Relaxed structures: As4Se3

In As4Se3, every Se atom was replaced by S or Te. Each began in the structure of As4Se3, and the atoms and the lattice relaxed within its symmetry.

As4Se3 (R-3m), relaxed in rev-vdW-DF2 (VASP):
{"group": "R-3m", "cell": {"a": 3.815, "c": 37.901}, "sites": [["As", "6c", 0, 0, 0.1492], ["As", "6c", 0, 0, 0.2872], ["Se", "3a", 0, 0, 0], ["Se", "6c", 0, 0, 0.4183]]}

As4Se3 (R-3m), relaxed in LDA (SIESTA) (doubtful: it relaxed to a cell whose proportions differ from the given one's by over 8%):
{"group": "R-3m", "cell": {"a": 3.812, "c": 36.829}, "sites": [["As", "6c", 0, 0, 0.1489], ["As", "6c", 0, 0, 0.2863], ["Se", "3a", 0, 0, 0], ["Se", "6c", 0, 0, 0.4202]]}

As4S3 (R-3m), unstable to distortion according to a learned potential, relaxed in r2SCAN+D3(BJ) (VASP):
{"group": "R-3m", "cell": {"a": 3.609, "c": 39.761}, "sites": [["As", "6c", 0, 0, 0.1496], ["As", "6c", 0, 0, 0.2914], ["S", "3a", 0, 0, 0], ["S", "6c", 0, 0, 0.4093]]}

As4S3 (R-3m), unstable to distortion according to a learned potential, relaxed in rev-vdW-DF2 (VASP) (doubtful: it relaxed to a cell whose proportions differ from the given one's by over 8%):
{"group": "R-3m", "cell": {"a": 3.685, "c": 37.343}, "sites": [["As", "6c", 0, 0, 0.1484], ["As", "6c", 0, 0, 0.2889], ["S", "3a", 0, 0, 0], ["S", "6c", 0, 0, 0.4141]]}

As4S3 (R-3m), unstable to distortion according to a learned potential, relaxed in LDA (SIESTA) (doubtful: it relaxed to a cell whose proportions differ from the given one's by over 8%):
{"group": "R-3m", "cell": {"a": 3.69, "c": 35.272}, "sites": [["As", "6c", 0, 0, 0.1475], ["As", "6c", 0, 0, 0.2872], ["S", "3a", 0, 0, 0], ["S", "6c", 0, 0, 0.418]]}

As4Te3 (R-3m), relaxed in LDA (SIESTA):
{"group": "R-3m", "cell": {"a": 4.017, "c": 37.816}, "sites": [["As", "6c", 0, 0, 0.1503], ["As", "6c", 0, 0, 0.2842], ["Te", "3a", 0, 0, 0], ["Te", "6c", 0, 0, 0.4254]]}

As4Te3 (R-3m), held on the lattice of As4Se3, relaxed in r2SCAN+D3(BJ) (VASP):
{"group": "R-3m", "cell": {"a": 3.749, "c": 39.316}, "sites": [["As", "6c", 0, 0, 0.1501], ["As", "6c", 0, 0, 0.2848], ["Te", "3a", 0, 0, 0], ["Te", "6c", 0, 0, 0.4251]]}

As4Te3 (R-3m), held on the lattice of As4Se3, relaxed in rev-vdW-DF2 (VASP):
{"group": "R-3m", "cell": {"a": 3.818, "c": 37.762}, "sites": [["As", "6c", 0, 0, 0.1494], ["As", "6c", 0, 0, 0.284], ["Te", "3a", 0, 0, 0], ["Te", "6c", 0, 0, 0.4273]]}

As4Te3 (R-3m), held on the lattice of As4Se3, relaxed in LDA (SIESTA) (doubtful: it relaxed to a cell whose proportions differ from the given one's by over 8%):
{"group": "R-3m", "cell": {"a": 3.815, "c": 36.745}, "sites": [["As", "6c", 0, 0, 0.1492], ["As", "6c", 0, 0, 0.2838], ["Te", "3a", 0, 0, 0], ["Te", "6c", 0, 0, 0.4281]]}
